Relaxed structures: CaPtSi3

In CaPtSi3, every Pt atom was replaced by Ni, Cu or Ag. Each began in the structure of CaPtSi3, and the atoms and the lattice relaxed within its symmetry.

CaPtSi3 (I4mm), relaxed in r2SCAN (our DFT code):
{"group": "I4mm", "cell": {"a": 4.226, "c": 9.846}, "sites": [["Ca", "2a", 0, 0, 0], ["Pt", "2a", 0, 0, 0.6423], ["Si", "2a", 0, 0, 0.4005], ["Si", "4b", 0, 0.5, 0.2594]]}

CaPtSi3 (I4mm), relaxed in PBEsol (our DFT code):
{"group": "I4mm", "cell": {"a": 4.21, "c": 9.802}, "sites": [["Ca", "2a", 0, 0, 0.9995], ["Pt", "2a", 0, 0, 0.642], ["Si", "2a", 0, 0, 0.4007], ["Si", "4b", 0, 0.5, 0.2596]]}

CaPtSi3 (I4mm), relaxed in optB86b-vdW (VASP):
{"group": "I4mm", "cell": {"a": 4.24, "c": 9.841}, "sites": [["Ca", "2a", 0, 0, 0.0004], ["Pt", "2a", 0, 0, 0.6417], ["Si", "2a", 0, 0, 0.3999], ["Si", "4b", 0, 0.5, 0.2597]]}

CaPtSi3 (I4mm), relaxed in r2SCAN+SOC (our DFT code):
{"group": "I4mm", "cell": {"a": 4.227, "c": 9.818}, "sites": [["Ca", "2a", 0, 0, 0], ["Pt", "2a", 0, 0, 0.6425], ["Si", "2a", 0, 0, 0.4005], ["Si", "4b", 0, 0.5, 0.2593]]}

CaNiSi3 (I4mm), relaxed in optB86b-vdW (VASP):
{"group": "I4mm", "cell": {"a": 4.079, "c": 9.655}, "sites": [["Ca", "2a", 0, 0, 0.0011], ["Ni", "2a", 0, 0, 0.6442], ["Si", "2a", 0, 0, 0.4102], ["Si", "4b", 0, 0.5, 0.253]]}

CaNiSi3 (I4mm), relaxed in r2SCAN+SOC (our DFT code):
{"group": "I4mm", "cell": {"a": 4.058, "c": 9.669}, "sites": [["Ca", "2a", 0, 0, 0.001], ["Ni", "2a", 0, 0, 0.6443], ["Si", "2a", 0, 0, 0.4101], ["Si", "4b", 0, 0.5, 0.253]]}

CaCuSi3 (I4mm), relaxed in optB86b-vdW (VASP):
{"group": "I4mm", "cell": {"a": 4.19, "c": 9.667}, "sites": [["Ca", "2a", 0, 0, 0.0069], ["Cu", "2a", 0, 0, 0.6387], ["Si", "2a", 0, 0, 0.3973], ["Si", "4b", 0, 0.5, 0.2593]]}

CaAgSi3 (I4mm), relaxed in optB86b-vdW (VASP):
{"group": "I4mm", "cell": {"a": 4.282, "c": 10.222}, "sites": [["Ag", "2a", 0, 0, 0.6297], ["Ca", "2a", 0, 0, 0.0084], ["Si", "2a", 0, 0, 0.3891], ["Si", "4b", 0, 0.5, 0.2672]]}

CaCuSi3 (I4mm), held on the lattice of CaPtSi3, relaxed in r2SCAN (our DFT code):
{"group": "I4mm", "cell": {"a": 4.226, "c": 9.844}, "sites": [["Ca", "2a", 0, 0, 0.0066], ["Cu", "2a", 0, 0, 0.6396], ["Si", "2a", 0, 0, 0.3965], ["Si", "4b", 0, 0.5, 0.2594]]}

CaCuSi3 (I4mm), held on the lattice of CaPtSi3, relaxed in PBEsol (our DFT code):
{"group": "I4mm", "cell": {"a": 4.21, "c": 9.801}, "sites": [["Ca", "2a", 0, 0, 0.006], ["Cu", "2a", 0, 0, 0.6396], ["Si", "2a", 0, 0, 0.3975], ["Si", "4b", 0, 0.5, 0.2592]]}

CaCuSi3 (I4mm), held on the lattice of CaPtSi3, relaxed in optB86b-vdW (VASP):
{"group": "I4mm", "cell": {"a": 4.24, "c": 9.841}, "sites": [["Ca", "2a", 0, 0, 0.0069], ["Cu", "2a", 0, 0, 0.6387], ["Si", "2a", 0, 0, 0.3968], ["Si", "4b", 0, 0.5, 0.2595]]}

CaCuSi3 (I4mm), held on the lattice of CaPtSi3, relaxed in r2SCAN+SOC (our DFT code):
{"group": "I4mm", "cell": {"a": 4.227, "c": 9.819}, "sites": [["Ca", "2a", 0, 0, 0.0065], ["Cu", "2a", 0, 0, 0.6398], ["Si", "2a", 0, 0, 0.3965], ["Si", "4b", 0, 0.5, 0.2594]]}
